Relaxed structures: MgZn2SSe2

In MgZn2SSe2, one Se atom in 8 (site 3 of 4) was replaced by As, Te or I. All runs used one cell of 24 atoms, in which the atoms and the lattice relaxed.

MgZn2SSe2 (Cm), relaxed in r2SCAN:
{"group": "Cm", "cell": {"a": 20.748, "b": 4.011, "c": 6.947, "beta": 109.27}, "sites": [["Mg", "2a", 0.1656, 0.5, 0.3194], ["Mg", "2a", 0.4962, 0, 0.487], ["S", "2a", 0.1215, 0, 0.1163], ["S", "2a", 0.4576, 0.5, 0.2794], ["Se", "2a", 0.1266, 0.5, 0.6332], ["Se", "2a", 0.2911, 0, 0.9633], ["Se", "2a", 0.2963, 0.5, 0.46], ["Se", "2a", 0.4583, 0, 0.802], ["Zn", "2a", 0.0011, 0, 0.007], ["Zn", "2a", 0.1647, 0, 0.8435], ["Zn", "2a", 0.3334, 0, 0.6727], ["Zn", "2a", 0.338, 0.5, 0.1663]]}

MgZn2SSe2 (started in Cm), relaxed in PBEsol (doubtful: it relaxed to a cell whose proportions differ from the given one's by over 8%):
24
Lattice="2.3277 -3.9934 -6.5157 2.3272 3.9934 -6.5159 8.0338 -1.9974 6.4761" pbc="T T T"
S 4.695 0 -10.671
Zn 6.871 0 -9.852
Se 6.844 0 -7.4
Se 3.46 -1.997 -7.258
Se 3.46 1.997 -7.258
Zn 5.767 -1.997 -6.485
Zn 12.656 -1.997 -6.526
Zn 5.766 1.996 -6.485
S 2.368 0 -4.155
Se 9.172 -3.994 -4.065
Se 9.172 0 -4.065
Se 5.772 -1.997 -4.043
Se 5.772 1.996 -4.043
Mg 1.26 -1.997 -3.293
Zn 4.544 0 -3.337
Mg 1.26 1.997 -3.293
Zn 8.079 -1.997 -3.188
Zn 8.079 1.996 -3.188
S 8.148 -1.997 -0.859
Se 4.517 0 -0.884
S 8.148 1.996 -0.859
Mg 6.956 -3.994 -0.108
Mg 6.955 -0.001 -0.108
Zn 10.329 -1.997 -0.011

MgZn2SSe2 (Cm), relaxed in r2SCAN+D4:
{"group": "Cm", "cell": {"a": 20.672, "b": 3.997, "c": 6.922, "beta": 109.27}, "sites": [["Mg", "2a", 0.1656, 0.5, 0.3194], ["Mg", "2a", 0.4962, 0, 0.487], ["S", "2a", 0.1215, 0, 0.1164], ["S", "2a", 0.4576, 0.5, 0.2795], ["Se", "2a", 0.1266, 0.5, 0.633], ["Se", "2a", 0.291, 0, 0.9634], ["Se", "2a", 0.2963, 0.5, 0.4599], ["Se", "2a", 0.4583, 0, 0.8019], ["Zn", "2a", 0.0011, 0, 0.007], ["Zn", "2a", 0.1647, 0, 0.8435], ["Zn", "2a", 0.3333, 0, 0.6727], ["Zn", "2a", 0.338, 0.5, 0.1663]]}

As substituting for Se (site 3 of 4) in MgZn2SSe2 (Cm), 1 in 8, spin-polarized, relaxed in r2SCAN:
24
Lattice="2.3053 -4.0015 -6.4969 2.3055 4.001 -6.4965 8.1702 -2.0001 6.5329" pbc="T T T"
S 4.654 -0.009 -10.624
Se 6.882 -0.007 -7.346
Se 3.439 -2.002 -7.241
Se 3.461 2.001 -7.234
Zn 5.732 -2.001 -6.41
Zn 12.732 -2.006 -6.439
Zn 5.779 2.001 -6.447
S 2.361 0.008 -4.117
Se 9.267 -4 -3.998
As 5.849 -2.001 -3.965
Se 9.278 -0.001 -3.995
Se 5.812 2.001 -3.996
Zn 4.55 -3.969 -3.344
Mg 1.243 -1.998 -3.289
Zn 4.559 -0.03 -3.337
Mg 1.225 1.998 -3.293
Zn 8.106 -1.998 -3.129
Zn 8.159 1.999 -3.145
S 8.251 -1.999 -0.775
Se 4.579 0.007 -0.846
S 8.226 1.999 -0.797
Mg 7.039 -3.996 -0.054
Mg 7.038 -0.006 -0.054
Zn 10.44 -1.995 0.073

As substituting for Se (site 3 of 4) in MgZn2SSe2 (Cm), 1 in 8, spin-polarized, relaxed in PBEsol (doubtful: it relaxed to a cell whose proportions differ from the given one's by over 8%):
24
Lattice="2.3002 -3.9793 -6.4655 2.3006 3.98 -6.4658 8.1374 -1.9897 6.4965" pbc="T T T"
S 4.65 -0.009 -10.585
Se 6.847 -0.008 -7.318
Se 3.433 -1.991 -7.2
Se 3.456 1.991 -7.193
Zn 5.713 -1.99 -6.37
Zn 12.69 -1.994 -6.418
Zn 5.763 1.991 -6.412
S 2.365 0.009 -4.106
Se 9.223 -3.977 -3.981
Se 9.239 -0.002 -3.977
Se 5.795 1.991 -3.972
As 5.834 -1.99 -3.939
Zn 4.531 -3.947 -3.331
Mg 1.244 -1.987 -3.276
Zn 4.542 -0.029 -3.322
Mg 1.221 1.987 -3.28
Zn 8.082 -1.986 -3.109
Zn 8.128 1.987 -3.131
S 8.236 -1.988 -0.776
Se 4.55 0.008 -0.848
S 8.207 1.989 -0.801
Mg 7.007 -3.973 -0.065
Mg 7.007 -0.006 -0.066
Zn 10.407 -1.984 0.065

As substituting for Se (site 3 of 4) in MgZn2SSe2 (Cm), 1 in 8, spin-polarized, relaxed in r2SCAN+D4:
24
Lattice="2.3077 -3.9793 -6.4832 2.3079 3.9785 -6.4826 8.1396 -1.9887 6.5051" pbc="T T T"
S 4.653 -0.008 -10.605
Se 6.875 -0.006 -7.336
Se 3.443 -1.991 -7.229
Se 3.463 1.99 -7.22
Zn 5.731 -1.991 -6.402
Zn 12.706 -1.993 -6.44
Zn 5.774 1.989 -6.438
S 2.359 0.007 -4.11
Se 9.247 -3.978 -4.003
As 5.842 -1.99 -3.966
Se 9.258 -0.001 -3.999
Se 5.802 1.99 -3.993
Zn 4.534 -3.946 -3.334
Mg 1.242 -1.987 -3.281
Zn 4.544 -0.031 -3.326
Mg 1.224 1.987 -3.285
Zn 8.091 -1.987 -3.13
Zn 8.14 1.988 -3.146
S 8.232 -1.988 -0.784
Se 4.57 0.006 -0.85
S 8.205 1.989 -0.807
Mg 7.018 -3.973 -0.064
Mg 7.018 -0.006 -0.065
Zn 10.413 -1.985 0.058

Te substituting for Se (site 3 of 4) in MgZn2SSe2 (Cm), 1 in 8, relaxed in r2SCAN:
24
Lattice="2.3475 -4.0393 -6.5878 2.3464 4.0397 -6.5884 8.1318 -2.0213 6.559" pbc="T T T"
S 4.689 -0.019 -10.785
Zn 6.873 -0.079 -9.935
Se 6.924 0.003 -7.476
Se 3.461 -2.021 -7.367
Se 3.49 2.021 -7.343
Zn 5.809 -2.02 -6.665
Zn 12.786 -2.025 -6.589
Zn 5.812 2.02 -6.562
Zn 2.331 0.004 -6.534
S 2.366 0.019 -4.181
Te 5.852 -2.02 -4.082
Se 9.323 0.02 -4.104
Se 5.831 2.021 -4.094
Mg 1.293 -2.013 -3.323
Zn 4.541 0.081 -3.337
Mg 1.232 2.012 -3.34
Zn 8.305 -2.016 -3.168
Zn 8.165 2.014 -3.218
Se 4.578 -0.004 -0.884
S 8.225 2.017 -0.862
S 8.26 -2.021 -0.822
Mg 7.04 -4.042 -0.099
Mg 7.038 -0.001 -0.107
Se 6.936 -0.022 2.468

Te substituting for Se (site 3 of 4) in MgZn2SSe2 (Cm), 1 in 8, relaxed in PBEsol (doubtful: it relaxed to a cell whose proportions differ from the given one's by over 8%):
24
Lattice="2.3418 -4.0206 -6.5578 2.3405 4.021 -6.5585 8.0889 -2.0122 6.5211" pbc="T T T"
S 4.683 -0.019 -10.747
Zn 6.848 -0.079 -9.896
Se 6.883 0.004 -7.45
Se 3.452 -2.011 -7.324
Se 3.478 2.011 -7.302
Zn 5.787 -2.011 -6.63
Zn 12.733 -2.016 -6.569
Zn 2.328 0.004 -6.504
Zn 5.789 2.01 -6.53
S 2.367 0.02 -4.171
Te 5.833 -2.01 -4.059
Se 9.274 0.021 -4.088
Se 5.809 2.012 -4.075
Mg 1.295 -2.003 -3.309
Zn 4.524 0.081 -3.327
Mg 1.231 2.002 -3.324
Zn 8.273 -2.006 -3.155
Zn 8.128 2.004 -3.205
Se 4.544 -0.005 -0.886
S 8.198 2.008 -0.868
S 8.233 -2.012 -0.827
Mg 7.004 -4.024 -0.11
Mg 7.003 -0.001 -0.12
Se 6.89 -0.023 2.453

Te substituting for Se (site 3 of 4) in MgZn2SSe2 (Cm), 1 in 8, relaxed in r2SCAN+D4:
24
Lattice="2.3391 -4.0246 -6.5636 2.338 4.0251 -6.5643 8.1012 -2.0141 6.5344" pbc="T T T"
S 4.671 -0.019 -10.745
Zn 6.847 -0.079 -9.899
Se 6.899 0.004 -7.448
Se 3.448 -2.014 -7.34
Se 3.477 2.014 -7.316
Zn 5.788 -2.013 -6.64
Zn 12.738 -2.018 -6.565
Zn 2.323 0.004 -6.509
Zn 5.792 2.013 -6.537
S 2.357 0.019 -4.166
Te 5.832 -2.012 -4.066
Se 9.289 0.02 -4.091
Se 5.81 2.014 -4.079
Mg 1.289 -2.005 -3.311
Zn 4.524 0.081 -3.325
Mg 1.227 2.005 -3.328
Zn 8.277 -2.008 -3.156
Zn 8.135 2.006 -3.206
Se 4.561 -0.004 -0.88
S 8.194 2.01 -0.859
S 8.229 -2.014 -0.819
Mg 7.014 -4.028 -0.099
Mg 7.012 -0.001 -0.108
Se 6.91 -0.023 2.457

I substituting for Se (site 3 of 4) in MgZn2SSe2 (Cm), 1 in 8, relaxed in r2SCAN:
24
Lattice="2.357 -4.0772 -6.6359 2.3471 4.0607 -6.6294 8.1979 -2.0391 6.618" pbc="T T T"
S 4.675 -0.023 -10.871
Zn 6.747 -0.354 -9.887
Se 6.992 0.027 -7.486
Se 3.464 -2.037 -7.417
Se 3.5 2.039 -7.394
Zn 5.836 -2.034 -6.901
Zn 12.85 -2.057 -6.627
Zn 2.337 0.014 -6.586
Zn 5.829 2.031 -6.605
S 2.362 0.002 -4.22
I 5.842 -2.06 -4.107
Se 9.376 0.017 -4.131
Se 5.892 2.025 -4.139
Mg 1.233 2.019 -3.366
Mg 1.281 -2.034 -3.348
Zn 4.46 0.258 -3.287
Zn 8.231 2.005 -3.214
Zn 8.576 -2.047 -3.128
Se 4.63 -0.018 -0.871
S 8.279 2.025 -0.859
S 8.312 -2.036 -0.815
Mg 7.134 -4.081 -0.084
Mg 7.112 -0.001 -0.091
Se 6.988 -0.041 2.492

I substituting for Se (site 3 of 4) in MgZn2SSe2 (Cm), 1 in 8, relaxed in PBEsol (doubtful: it relaxed to a cell whose proportions differ from the given one's by over 8%):
24
Lattice="2.3549 -4.0625 -6.61 2.3438 4.0375 -6.5986 8.1378 -2.0269 6.5705" pbc="T T T"
S 4.677 -0.031 -10.833
Zn 6.75 -0.318 -9.873
Se 6.946 0.025 -7.474
Se 3.46 -2.03 -7.377
Se 3.479 2.023 -7.36
Zn 5.821 -2.031 -6.854
Zn 12.793 -2.052 -6.616
Zn 2.334 0.006 -6.558
Zn 5.791 2.014 -6.581
S 2.366 -0.002 -4.211
I 5.826 -2.053 -4.09
Se 9.306 0.019 -4.126
Se 5.86 2.015 -4.123
Mg 1.278 -2.03 -3.339
Zn 4.458 0.229 -3.287
Mg 1.236 2.005 -3.347
Zn 8.177 1.991 -3.197
Zn 8.527 -2.042 -3.128
Se 4.589 -0.023 -0.878
S 8.243 2.017 -0.863
S 8.271 -2.03 -0.83
Mg 7.085 -4.065 -0.105
Mg 7.067 -0.001 -0.109
Se 6.927 -0.046 2.472

I substituting for Se (site 3 of 4) in MgZn2SSe2 (Cm), 1 in 8, relaxed in r2SCAN+D4:
24
Lattice="2.3501 -4.0592 -6.6093 2.3401 4.0463 -6.605 8.1585 -2.033 6.5878" pbc="T T T"
S 4.657 -0.018 -10.833
Zn 6.714 -0.367 -9.842
Se 6.968 0.033 -7.454
Se 3.454 -2.026 -7.388
Se 3.488 2.033 -7.367
Zn 5.818 -2.022 -6.87
Zn 12.797 -2.045 -6.608
Zn 2.329 0.014 -6.564
Zn 5.808 2.028 -6.582
S 2.352 0.002 -4.207
I 5.814 -2.056 -4.088
Se 9.336 0.018 -4.121
Se 5.875 2.019 -4.128
Mg 1.235 2.013 -3.352
Mg 1.278 -2.025 -3.335
Zn 4.441 0.265 -3.275
Zn 8.2 1.998 -3.207
Zn 8.528 -2.038 -3.124
Se 4.612 -0.018 -0.868
S 8.242 2.017 -0.862
S 8.274 -2.027 -0.818
Mg 7.106 -4.064 -0.087
Mg 7.081 -0.001 -0.094
Se 6.958 -0.042 2.478
